Relaxed structures: RhNiSb

In RhNiSb, every Rh atom was replaced by Cu or Ir. Each began in the structure of RhNiSb, and the atoms and the lattice relaxed within its symmetry.

RhNiSb (P4/nmm), relaxed in PBEsol (our DFT code):
{"group": "P4/nmm", "origin": 2, "cell": {"a": 3.725, "c": 6.496}, "sites": [["Ni", "2a", 0.25, 0.75, 0], ["Rh", "2c", 0.25, 0.25, 0.6493], ["Sb", "2c", 0.25, 0.25, 0.2578]]}

RhNiSb (P4/nmm), relaxed in AM05 (VASP):
{"group": "P4/nmm", "origin": 2, "cell": {"a": 3.718, "c": 6.489}, "sites": [["Ni", "2a", 0.25, 0.75, 0], ["Rh", "2c", 0.25, 0.25, 0.6493], ["Sb", "2c", 0.25, 0.25, 0.2579]]}

RhNiSb (P4/nmm), relaxed in vdW-DF2 (VASP):
{"group": "P4/nmm", "origin": 2, "cell": {"a": 3.916, "c": 6.749}, "sites": [["Ni", "2a", 0.25, 0.75, 0], ["Rh", "2c", 0.25, 0.25, 0.6498], ["Sb", "2c", 0.25, 0.25, 0.2574]]}

RhNiSb (P4/nmm), relaxed in r2SCAN+rVV10 (our DFT code):
{"group": "P4/nmm", "origin": 2, "cell": {"a": 3.737, "c": 6.492}, "sites": [["Ni", "2a", 0.25, 0.75, 0], ["Rh", "2c", 0.25, 0.25, 0.6494], ["Sb", "2c", 0.25, 0.25, 0.2572]]}

RhNiSb (P4/nmm), relaxed in HSE06 (our DFT code):
{"group": "P4/nmm", "origin": 2, "cell": {"a": 3.716, "c": 6.516}, "sites": [["Ni", "2a", 0.25, 0.75, 0], ["Rh", "2c", 0.25, 0.25, 0.6453], ["Sb", "2c", 0.25, 0.25, 0.2565]]}

RhNiSb (P4/nmm), relaxed in HSEsol (our DFT code):
{"group": "P4/nmm", "origin": 2, "cell": {"a": 3.684, "c": 6.457}, "sites": [["Ni", "2a", 0.25, 0.75, 0], ["Rh", "2c", 0.25, 0.25, 0.6458], ["Sb", "2c", 0.25, 0.25, 0.2561]]}

CuNiSb (P4/nmm), relaxed in PBEsol (our DFT code):
{"group": "P4/nmm", "origin": 2, "cell": {"a": 3.911, "c": 5.895}, "sites": [["Cu", "2c", 0.25, 0.25, 0.7298], ["Ni", "2a", 0.25, 0.75, 0], ["Sb", "2c", 0.25, 0.25, 0.2875]]}

CuNiSb (P4/nmm), relaxed in AM05 (VASP):
{"group": "P4/nmm", "origin": 2, "cell": {"a": 3.905, "c": 5.897}, "sites": [["Cu", "2c", 0.25, 0.25, 0.7298], ["Ni", "2a", 0.25, 0.75, 0], ["Sb", "2c", 0.25, 0.25, 0.2874]]}

CuNiSb (P4/nmm), relaxed in vdW-DF2 (VASP):
{"group": "P4/nmm", "origin": 2, "cell": {"a": 4.227, "c": 6.002}, "sites": [["Cu", "2c", 0.25, 0.25, 0.7379], ["Ni", "2a", 0.25, 0.75, 0], ["Sb", "2c", 0.25, 0.25, 0.2772]]}

CuNiSb (P4/nmm), relaxed in r2SCAN+rVV10 (our DFT code):
{"group": "P4/nmm", "origin": 2, "cell": {"a": 3.926, "c": 5.892}, "sites": [["Cu", "2c", 0.25, 0.25, 0.7287], ["Ni", "2a", 0.25, 0.75, 0], ["Sb", "2c", 0.25, 0.25, 0.2843]]}

CuNiSb (P4/nmm), relaxed in HSE06 (our DFT code):
{"group": "P4/nmm", "origin": 2, "cell": {"a": 3.964, "c": 5.902}, "sites": [["Cu", "2c", 0.25, 0.25, 0.7251], ["Ni", "2a", 0.25, 0.75, 0], ["Sb", "2c", 0.25, 0.25, 0.277]]}

CuNiSb (P4/nmm), relaxed in HSEsol (our DFT code):
{"group": "P4/nmm", "origin": 2, "cell": {"a": 3.915, "c": 5.84}, "sites": [["Cu", "2c", 0.25, 0.25, 0.7261], ["Ni", "2a", 0.25, 0.75, 0], ["Sb", "2c", 0.25, 0.25, 0.2787]]}

IrNiSb (P4/nmm), unstable to distortion according to a learned potential, relaxed in PBEsol (our DFT code):
{"group": "P4/nmm", "origin": 2, "cell": {"a": 3.779, "c": 6.407}, "sites": [["Ir", "2c", 0.25, 0.25, 0.6551], ["Ni", "2a", 0.25, 0.75, 0], ["Sb", "2c", 0.25, 0.25, 0.2574]]}

IrNiSb (P4/nmm), unstable to distortion according to a learned potential, relaxed in AM05 (VASP):
{"group": "P4/nmm", "origin": 2, "cell": {"a": 3.771, "c": 6.404}, "sites": [["Ir", "2c", 0.25, 0.25, 0.655], ["Ni", "2a", 0.25, 0.75, 0], ["Sb", "2c", 0.25, 0.25, 0.2574]]}

IrNiSb (P4/nmm), unstable to distortion according to a learned potential, relaxed in vdW-DF2 (VASP):
{"group": "P4/nmm", "origin": 2, "cell": {"a": 3.988, "c": 6.602}, "sites": [["Ir", "2c", 0.25, 0.25, 0.6612], ["Ni", "2a", 0.25, 0.75, 0], ["Sb", "2c", 0.25, 0.25, 0.2599]]}

IrNiSb (P4/nmm), unstable to distortion according to a learned potential, relaxed in r2SCAN+rVV10 (our DFT code):
{"group": "P4/nmm", "origin": 2, "cell": {"a": 3.784, "c": 6.407}, "sites": [["Ir", "2c", 0.25, 0.25, 0.6548], ["Ni", "2a", 0.25, 0.75, 0], ["Sb", "2c", 0.25, 0.25, 0.2572]]}

IrNiSb (P4/nmm), unstable to distortion according to a learned potential, relaxed in HSE06 (our DFT code):
{"group": "P4/nmm", "origin": 2, "cell": {"a": 3.756, "c": 6.463}, "sites": [["Ir", "2c", 0.25, 0.25, 0.6479], ["Ni", "2a", 0.25, 0.75, 0], ["Sb", "2c", 0.25, 0.25, 0.255]]}

IrNiSb (P4/nmm), unstable to distortion according to a learned potential, relaxed in HSEsol (our DFT code):
{"group": "P4/nmm", "origin": 2, "cell": {"a": 3.728, "c": 6.403}, "sites": [["Ir", "2c", 0.25, 0.25, 0.6485], ["Ni", "2a", 0.25, 0.75, 0], ["Sb", "2c", 0.25, 0.25, 0.2543]]}

CuNiSb (P4/nmm), held on the lattice of RhNiSb, relaxed in r2SCAN (our DFT code):
{"group": "P4/nmm", "origin": 2, "cell": {"a": 3.752, "c": 6.511}, "sites": [["Cu", "2c", 0.25, 0.25, 0.7318], ["Ni", "2a", 0.25, 0.75, 0], ["Sb", "2c", 0.25, 0.25, 0.2859]]}

CuNiSb (P4/nmm), held on the lattice of RhNiSb, relaxed in PBEsol (our DFT code):
{"group": "P4/nmm", "origin": 2, "cell": {"a": 3.725, "c": 6.496}, "sites": [["Cu", "2c", 0.25, 0.25, 0.7335], ["Ni", "2a", 0.25, 0.75, 0], ["Sb", "2c", 0.25, 0.25, 0.2916]]}

CuNiSb (P4/nmm), held on the lattice of RhNiSb, relaxed in AM05 (VASP):
{"group": "P4/nmm", "origin": 2, "cell": {"a": 3.718, "c": 6.489}, "sites": [["Cu", "2c", 0.25, 0.25, 0.7325], ["Ni", "2a", 0.25, 0.75, 0], ["Sb", "2c", 0.25, 0.25, 0.2912]]}

CuNiSb (P4/nmm), held on the lattice of RhNiSb, relaxed in vdW-DF2 (VASP):
{"group": "P4/nmm", "origin": 2, "cell": {"a": 3.916, "c": 6.749}, "sites": [["Cu", "2c", 0.25, 0.25, 0.7424], ["Ni", "2a", 0.25, 0.75, 0], ["Sb", "2c", 0.25, 0.25, 0.2873]]}

CuNiSb (P4/nmm), held on the lattice of RhNiSb, relaxed in r2SCAN+rVV10 (our DFT code):
{"group": "P4/nmm", "origin": 2, "cell": {"a": 3.737, "c": 6.492}, "sites": [["Cu", "2c", 0.25, 0.25, 0.7307], ["Ni", "2a", 0.25, 0.75, 0], ["Sb", "2c", 0.25, 0.25, 0.2872]]}

CuNiSb (P4/nmm), held on the lattice of RhNiSb, relaxed in HSE06 (our DFT code):
{"group": "P4/nmm", "origin": 2, "cell": {"a": 3.716, "c": 6.517}, "sites": [["Cu", "2c", 0.25, 0.25, 0.7176], ["Ni", "2a", 0.25, 0.75, 0], ["Sb", "2c", 0.25, 0.25, 0.2811]]}

CuNiSb (P4/nmm), held on the lattice of RhNiSb, relaxed in HSEsol (our DFT code):
{"group": "P4/nmm", "origin": 2, "cell": {"a": 3.684, "c": 6.459}, "sites": [["Cu", "2c", 0.25, 0.25, 0.7192], ["Ni", "2a", 0.25, 0.75, 0], ["Sb", "2c", 0.25, 0.25, 0.2821]]}
